Relaxed structures: SrTi2HfO6

In SrTi2HfO6, every Sr atom was replaced by Ba or Pb. Each began in the structure of SrTi2HfO6, and the atoms and the lattice relaxed within its symmetry.

SrTi2HfO6 (P4/mmm), unstable to distortion according to a learned potential, relaxed in PBE (VASP):
{"group": "P4/mmm", "cell": {"a": 3.905, "c": 7.705}, "sites": [["Hf", "1d", 0.5, 0.5, 0.5], ["O", "1a", 0, 0, 0], ["O", "1b", 0, 0, 0.5], ["O", "4i", 0, 0.5, 0.2828], ["Sr", "1c", 0.5, 0.5, 0], ["Ti", "2g", 0, 0, 0.2583]]}

BaTi2HfO6 (P4/mmm), spin-polarized, unstable to distortion according to a learned potential, relaxed in PBE (VASP):
{"group": "P4/mmm", "cell": {"a": 3.956, "c": 7.746}, "sites": [["Ba", "1c", 0.5, 0.5, 0], ["Hf", "1d", 0.5, 0.5, 0.5], ["O", "1a", 0, 0, 0], ["O", "1b", 0, 0, 0.5], ["O", "4i", 0, 0.5, 0.2904], ["Ti", "2g", 0, 0, 0.2622]]}

PbTi2HfO6 (P4/mmm), unstable to distortion according to a learned potential, relaxed in PBE (VASP):
{"group": "P4/mmm", "cell": {"a": 3.793, "c": 8.175}, "sites": [["Hf", "1d", 0.5, 0.5, 0.5], ["O", "1a", 0, 0, 0], ["O", "1b", 0, 0, 0.5], ["O", "4i", 0, 0.5, 0.3185], ["Pb", "1c", 0.5, 0.5, 0], ["Ti", "2g", 0, 0, 0.2568]]}

BaTi2HfO6 (P4/mmm), held on the lattice of SrTi2HfO6, relaxed in PBE (VASP):
{"group": "P4/mmm", "cell": {"a": 3.905, "c": 7.705}, "sites": [["Ba", "1c", 0.5, 0.5, 0], ["Hf", "1d", 0.5, 0.5, 0.5], ["O", "1a", 0, 0, 0], ["O", "1b", 0, 0, 0.5], ["O", "4i", 0, 0.5, 0.2895], ["Ti", "2g", 0, 0, 0.2608]]}
